Relaxed structures: GeC4Si3

Hydrostatic pressure was applied to GeC4Si3. The atoms and the lattice relaxed at each pressure.

GeC4Si3 (P3m1), at 5 GPa, relaxed in PBE (VASP):
{"group": "P3m1", "cell": {"a": 3.106, "c": 10.437}, "sites": [["C", "1a", 0, 0, 0.4239], ["C", "1a", 0, 0, 0.5786], ["C", "1b", "1/3", "2/3", 0.8218], ["C", "1c", "2/3", "1/3", 0.1822], ["Ge", "1a", 0, 0, 0.1115], ["Si", "1a", 0, 0, 0.8809], ["Si", "1b", "1/3", "2/3", 0.64], ["Si", "1c", "2/3", "1/3", 0.3611]]}

GeC4Si3 (P3m1), at 10 GPa, relaxed in PBE (VASP):
{"group": "P3m1", "cell": {"a": 3.083, "c": 10.358}, "sites": [["C", "1a", 0, 0, 0.4239], ["C", "1a", 0, 0, 0.5787], ["C", "1b", "1/3", "2/3", 0.8221], ["C", "1c", "2/3", "1/3", 0.182], ["Ge", "1a", 0, 0, 0.111], ["Si", "1a", 0, 0, 0.8812], ["Si", "1b", "1/3", "2/3", 0.6402], ["Si", "1c", "2/3", "1/3", 0.361]]}

GeC4Si3 (P3m1), at 20 GPa, relaxed in PBE (VASP):
{"group": "P3m1", "cell": {"a": 3.042, "c": 10.222}, "sites": [["C", "1a", 0, 0, 0.4238], ["C", "1a", 0, 0, 0.579], ["C", "1b", "1/3", "2/3", 0.8226], ["C", "1c", "2/3", "1/3", 0.1817], ["Ge", "1a", 0, 0, 0.1101], ["Si", "1a", 0, 0, 0.8815], ["Si", "1b", "1/3", "2/3", 0.6406], ["Si", "1c", "2/3", "1/3", 0.3607]]}
